Orthorhombic Zr2SeS from first principles

This crystal was derived from ZrS (P4/nmm) by replacing 50% of the S by Se in an ordered pattern.

How was it computed?
Structure relaxed by r2SCAN in our DFT code. Relaxed separately: the hybrid HSE06 (our DFT code) and PBEsol (our DFT code).

Computing times, on virtual CPUs of a shared AMD EPYC server
Method | k-points | One run
r2SCAN (our DFT code) | 8×8×8 | 71 s on 1 CPU
r2SCAN (VASP) | 8×8×8 | not given
PBEsol (our DFT code) | 8×8×8 | 47 s on 1 CPU
LAK (VASP) | 8×8×8 | not given
HSE06 (our DFT code) | 7×7×7 | 48 s on 8 CPUs
One run is the wall time to compute the 8-atom cell from scratch, at fixed geometry with those k-points, plus any analysis of its bands, orbitals and charges, which differs between methods.

The formation energy's elemental references include the S8 molecule. HSE06 tends to make a metal's bands too wide and its moments too large, so a GGA is often nearer to measurement. The density of states is a broadened average over interpolated bands, and can be 20% or more from the value at the Fermi level itself.

What does the calculation predict?
Formation energy (eV/atom): r2SCAN gives −1.521, HSE06 gives −1.480, PBEsol gives −1.442
Volume per atom (Å³): r2SCAN gives 19.43, HSE06 gives 19.06, PBEsol gives 18.49
Bulk modulus (GPa): HSE06 gives 93, PBEsol gives 109
Density of states within 0.4 eV of E_F (states/eV per atom): r2SCAN gives 0.59, HSE06 gives 0.47, PBEsol gives 0.62

It has no band gap in r2SCAN, and the states at the Fermi level are mainly Zr d. It has none in HSE06 either. The tight-binding model GFN1-xTB disagrees on the density of states within 0.4 eV of E_F, giving 3.60 states/eV per atom.

What is known of its stability?
At 0 K, HSE06 finds no imaginary vibration at the zone centre.

Where are the atoms?
The crystal is orthorhombic (Imma). Its primitive cell in POSCAR format:
Zr2SeS
1.0
-3.6293 3.6293 0
-3.6264 -3.6264 0
3.6279 -0.0015 5.9047
Se S Zr
2 2 4
Direct
0.0925 0.0925 0.6851
0.4075 0.9075 0.3149
0.6051 0.6051 0.7103
0.8949 0.3949 0.2897
0.8339 0.8339 0.1678
0.3358 0.3358 0.1716
0.6661 0.1661 0.8322
0.1642 0.6642 0.8284